Relaxed structures: Gd2Pd2In

Films of Gd2Pd2In with (100) faces were cut to different thicknesses. Each has the bulk's composition, and bare surfaces. The in-plane lattice was held at the bulk's, and all atoms relaxed.

Gd2Pd2In (P4/mbm), spin-polarized, relaxed in PBEsol:
{"group": "P4/mbm", "cell": {"a": 7.642, "c": 3.718}, "sites": [["Gd", "4g", 0.1738, 0.6738, 0], ["In", "2b", 0, 0, 0.5], ["Pd", "4h", 0.1281, 0.3719, 0.5]]}

The (100) surface of Gd2Pd2In (P4/mbm), 3.8 Å film, spin-polarized, relaxed in PBEsol:
5
Lattice="7.6422 0 0 0 3.7184 0 0 0 15.656" pbc="T T F"
Gd 4.917 0 6.514
Pd 2.605 1.859 7.148
In 0 1.859 7.828
Pd 5.038 1.859 8.508
Gd 2.725 0 9.142
